Tetragonal LuCr4Si8 from first principles

The starting structure is that of SmCr4Al8 (I4/mmm), with Sm replaced by Lu, and Al replaced by Si.

VASP relaxed the atoms and the lattice in PBE, with PBE PAW potentials (Si, Cr_pv, Lu_3), a 520 eV cutoff, Gaussian smearing of 0.1 eV and 6×6×6 k-points along the computed cell's own vectors. The spins are collinear and spin–orbit coupling is left out, so no moment has an orbital part. An atom's moment is the part within a sphere round it, so the atoms' moments needn't add up to the cell's.

Computing times, on virtual CPUs of a shared Intel Xeon server
Method | k-points | Work | Runs | Total CPU time
PBE (VASP) | 6×6×6 | 1 cell of 13 atoms, relaxed | 6 | 4.9 h
A total includes any relaxation, mostly from another method's geometry, and further runs for band edges, spin states, other properties or references, whose cells and meshes can differ.

The PBE formation energy is against the pure elements, each relaxed by the same method, and has no fitted corrections. In a test on known compounds, such values lay typically 0.05 eV per atom from measured enthalpies, and over 0.18 in one case of ten. It doesn't show whether the crystal is stable against other compounds.

Property | Method and value
Net spin moment of the 13-atom cell | PBE gives 0.00 μB
Formation energy | PBE gives −0.245 eV/atom
Volume | PBE gives 13.22 Å³ per atom

In PBE the state given has no atom with a moment of 0.1 μB or more, and no gap or one of under 0.1 eV. Its spins started with sizes of 3 μB on Cr. The crystal was first relaxed from a start with parallel spins, and two other patterns of signs were then tried at that geometry. Both ended with much the same moments as the first. An order that wasn't tried may lie lower. The relaxation kept the symmetry of the atoms and their starting spins. Any distortions of under 0.02 Å were then averaged out.

The crystal is tetragonal, I4/mmm (No. 139), with a = 8.357 Å, c = 4.921 Å. These and the sites are of the conventional cell, and the computed one has 13 atoms.

Element | Site | Position | Spin moment in PBE (μB)
Si | 8i | 0, 0.3497, 0 | 0.00
Si | 8j | 0, 0.2098, 1/2 | 0.00
Cr | 8f | 1/4, 1/4, 1/4 | 0.00
Lu | 2a | 0, 0, 0 | 0.00